Magnetic moments of GdIr4Sn12 (Im-3)

The starting structure is that of SrRu4Sb12 (Im-3), with Sr replaced by Gd, Sb replaced by Sn, and Ru replaced by Ir.

Method
VASP relaxed the atoms and the lattice in PBE+U, with PBE PAW potentials (Sn_d, Gd, Ir), a 520 eV cutoff, Gaussian smearing of 0.1 eV, U = 6 eV on Gd f and 4×4×4 k-points along the computed cell's own vectors. The spins are collinear and spin–orbit coupling is left out, so no moment has an orbital part. An atom's moment is the part within a sphere round it, so the atoms' moments needn't add up to the cell's.

Computing times, on virtual CPUs of a shared server
Method | k-points | Work | Runs | Total CPU time
PBE+U (VASP) | 4×4×4 | 1 cell of 17 atoms, relaxed | 3 | 98 min
A total includes any relaxation, mostly from another method's geometry, and further runs for band edges, spin states, other properties or references, whose cells and meshes can differ.

The PBE+U formation energy is against the pure elements, each relaxed by the same method, and has no fitted corrections. In a test on known compounds, such values lay typically 0.05 eV per atom from measured enthalpies, and over 0.18 in one case of ten. It doesn't show whether the crystal is stable against other compounds.

Structure
The crystal is cubic, Im-3 (No. 204), with a = 9.484 Å. These and the sites are of the conventional cell, and the computed one has 17 atoms.

Element | Site | Position | Spin moment in PBE+U (μB)
Sn | 24g | 0, 0.3374, 0.1598 | −0.01
Gd | 2a | 0, 0, 0 | 6.95
Ir | 8c | 1/4, 1/4, 1/4 | −0.01

Results
Property | Method and value
Net spin moment of the 17-atom cell | PBE+U gives 7.12 μB
Formation energy | PBE+U gives −0.182 eV/atom
Volume | PBE+U gives 25.09 Å³ per atom

In PBE+U the state given has parallel spins, and no gap or one of under 0.1 eV. Its spins started with sizes of 7 μB on Gd. The crystal was relaxed from a start with parallel spins. No other order was tried, so the true one is left open. The relaxation kept the symmetry of the atoms and their starting spins. Any distortions of under 0.02 Å were then averaged out.